Relaxed structures: LuGa3

Films of LuGa3 with (111) faces were cut to different thicknesses. Each has the bulk's composition, and bare surfaces. The in-plane lattice was held at the bulk's, and all atoms relaxed.

The (111) surface of LuGa3 (Pm-3m), 4.8 Å film, relaxed in PBEsol (VASP):
8
Lattice="5.8555 0 0 -2.9277 5.071 0 0 0 15.3905" pbc="T T F"
Ga 0 1.513 6.412
Ga -1.618 4.315 6.412
Ga 1.618 4.315 6.412
Lu 2.928 1.69 6.875
Lu 0 3.381 8.515
Ga 1.31 0.756 8.978
Ga 4.545 0.756 8.978
Ga 2.928 3.558 8.978

The (111) surface of LuGa3 (Pm-3m), 7.2 Å film, relaxed in PBEsol (VASP):
12
Lattice="5.8555 0 0 -2.9277 5.071 0 0 0 17.781" pbc="T T F"
Ga 0 1.61 6.393
Ga -1.533 4.266 6.393
Ga 1.533 4.266 6.393
Lu 2.928 1.69 6.541
Ga 1.464 0.845 8.89
Ga 4.392 0.845 8.89
Lu 0 3.381 8.89
Ga 2.928 3.381 8.89
Lu 0 0 11.24
Ga 2.928 0.08 11.388
Ga 1.533 2.495 11.388
Ga 4.322 2.495 11.388

The (111) surface of LuGa3 (Pm-3m), 9.6 Å film, relaxed in r2SCAN (VASP):
16
Lattice="5.8975 0 0 -2.9488 5.1074 0 0 0 20.1715" pbc="T T F"
Ga 0 1.627 6.331
Ga -1.539 4.294 6.331
Ga 1.539 4.294 6.331
Lu 2.949 1.702 6.527
Ga 1.441 0.832 8.852
Ga 4.457 0.832 8.852
Lu 0 3.405 8.879
Ga 2.949 3.444 8.852
Lu 0 0 11.292
Ga -1.441 2.573 11.32
Ga 1.441 2.573 11.32
Ga 0 5.068 11.32
Lu 2.949 1.702 13.645
Ga 0 1.778 13.841
Ga -1.409 4.219 13.841
Ga 1.409 4.219 13.841
